Relaxed structures: Cu2Al3

In Cu2Al3, every Al atom was replaced by Ga, In or Sn. Each began in the structure of Cu2Al3, and the atoms and the lattice relaxed within its symmetry.

Cu2Al3 (P-3m1), relaxed in PBEsol+D3(BJ) (GPAW):
{"group": "P-3m1", "cell": {"a": 4.054, "c": 4.934}, "sites": [["Al", "1a", 0, 0, 0], ["Al", "2d", "1/3", "2/3", 0.648], ["Cu", "2d", "1/3", "2/3", 0.1577]]}

Cu2Ga3 (P-3m1), relaxed in PBEsol (our DFT code):
{"group": "P-3m1", "cell": {"a": 4.147, "c": 4.984}, "sites": [["Cu", "2d", "1/3", "2/3", 0.1434], ["Ga", "1a", 0, 0, 0], ["Ga", "2d", "1/3", "2/3", 0.6362]]}

Cu2Ga3 (P-3m1), relaxed in PBEsol+D3(BJ) (GPAW):
{"group": "P-3m1", "cell": {"a": 4.098, "c": 4.949}, "sites": [["Cu", "2d", "1/3", "2/3", 0.1467], ["Ga", "1a", 0, 0, 0], ["Ga", "2d", "1/3", "2/3", 0.6378]]}

Cu2Ga3 (P-3m1), relaxed in r2SCAN-L (VASP):
{"group": "P-3m1", "cell": {"a": 4.183, "c": 5.039}, "sites": [["Cu", "2d", "1/3", "2/3", 0.1448], ["Ga", "1a", 0, 0, 0], ["Ga", "2d", "1/3", "2/3", 0.6362]]}

Cu2Ga3 (P-3m1), relaxed in r2SCAN+SOC (our DFT code):
{"group": "P-3m1", "cell": {"a": 4.156, "c": 4.994}, "sites": [["Cu", "2d", "1/3", "2/3", 0.1455], ["Ga", "1a", 0, 0, 0], ["Ga", "2d", "1/3", "2/3", 0.6371]]}

Cu2Ga3 (P-3m1), relaxed in HSE06 (our DFT code):
{"group": "P-3m1", "cell": {"a": 4.204, "c": 5.041}, "sites": [["Cu", "2d", "1/3", "2/3", 0.1413], ["Ga", "1a", 0, 0, 0], ["Ga", "2d", "1/3", "2/3", 0.6347]]}

Cu2In3 (P-3m1), relaxed in PBEsol+D3(BJ) (GPAW):
{"group": "P-3m1", "cell": {"a": 4.402, "c": 5.369}, "sites": [["Cu", "2d", "1/3", "2/3", 0.153], ["In", "1a", 0, 0, 0], ["In", "2d", "1/3", "2/3", 0.6471]]}

Cu2In3 (P-3m1), relaxed in r2SCAN-L (VASP):
{"group": "P-3m1", "cell": {"a": 4.511, "c": 5.592}, "sites": [["Cu", "2d", "1/3", "2/3", 0.1597], ["In", "1a", 0, 0, 0], ["In", "2d", "1/3", "2/3", 0.6513]]}

Cu2In3 (P-3m1), relaxed in LDA (SIESTA):
{"group": "P-3m1", "cell": {"a": 4.443, "c": 5.384}, "sites": [["Cu", "2d", "1/3", "2/3", 0.1434], ["In", "1a", 0, 0, 0], ["In", "2d", "1/3", "2/3", 0.6421]]}

Cu2Sn3 (P-3m1), relaxed in PBEsol+D3(BJ) (GPAW):
{"group": "P-3m1", "cell": {"a": 4.221, "c": 6.37}, "sites": [["Cu", "2d", "1/3", "2/3", 0.1994], ["Sn", "1a", 0, 0, 0], ["Sn", "2d", "1/3", "2/3", 0.6487]]}

Cu2Sn3 (P-3m1), relaxed in r2SCAN-L (VASP):
{"group": "P-3m1", "cell": {"a": 4.343, "c": 6.611}, "sites": [["Cu", "2d", "1/3", "2/3", 0.2135], ["Sn", "1a", 0, 0, 0], ["Sn", "2d", "1/3", "2/3", 0.651]]}

Cu2Sn3 (P-3m1), relaxed in r2SCAN+SOC (our DFT code):
{"group": "P-3m1", "cell": {"a": 4.313, "c": 6.54}, "sites": [["Cu", "2d", "1/3", "2/3", 0.2141], ["Sn", "1a", 0, 0, 0], ["Sn", "2d", "1/3", "2/3", 0.6512]]}

Cu2Sn3 (P-3m1), relaxed in HSE06 (our DFT code):
{"group": "P-3m1", "cell": {"a": 4.418, "c": 6.315}, "sites": [["Cu", "2d", "1/3", "2/3", 0.2047], ["Sn", "1a", 0, 0, 0], ["Sn", "2d", "1/3", "2/3", 0.6542]]}

Cu2Ga3 (P-3m1), held on the lattice of Cu2Al3, relaxed in r2SCAN (our DFT code):
{"group": "P-3m1", "cell": {"a": 4.102, "c": 4.991}, "sites": [["Cu", "2d", "1/3", "2/3", 0.1486], ["Ga", "1a", 0, 0, 0], ["Ga", "2d", "1/3", "2/3", 0.6385]]}

Cu2Ga3 (P-3m1), held on the lattice of Cu2Al3, relaxed in PBEsol (our DFT code):
{"group": "P-3m1", "cell": {"a": 4.098, "c": 4.984}, "sites": [["Cu", "2d", "1/3", "2/3", 0.1462], ["Ga", "1a", 0, 0, 0], ["Ga", "2d", "1/3", "2/3", 0.6374]]}

Cu2Ga3 (P-3m1), held on the lattice of Cu2Al3, relaxed in PBEsol+D3(BJ) (GPAW):
{"group": "P-3m1", "cell": {"a": 4.054, "c": 4.934}, "sites": [["Cu", "2d", "1/3", "2/3", 0.1487], ["Ga", "1a", 0, 0, 0], ["Ga", "2d", "1/3", "2/3", 0.6386]]}

Cu2Ga3 (P-3m1), held on the lattice of Cu2Al3, relaxed in r2SCAN-L (VASP):
{"group": "P-3m1", "cell": {"a": 4.104, "c": 5.0}, "sites": [["Cu", "2d", "1/3", "2/3", 0.1495], ["Ga", "1a", 0, 0, 0], ["Ga", "2d", "1/3", "2/3", 0.6384]]}

Cu2Ga3 (P-3m1), held on the lattice of Cu2Al3, relaxed in r2SCAN+SOC (our DFT code):
{"group": "P-3m1", "cell": {"a": 4.102, "c": 4.991}, "sites": [["Cu", "2d", "1/3", "2/3", 0.1486], ["Ga", "1a", 0, 0, 0], ["Ga", "2d", "1/3", "2/3", 0.6386]]}

Cu2Ga3 (P-3m1), held on the lattice of Cu2Al3, relaxed in HSE06 (our DFT code):
{"group": "P-3m1", "cell": {"a": 4.123, "c": 5.024}, "sites": [["Cu", "2d", "1/3", "2/3", 0.1466], ["Ga", "1a", 0, 0, 0], ["Ga", "2d", "1/3", "2/3", 0.6375]]}
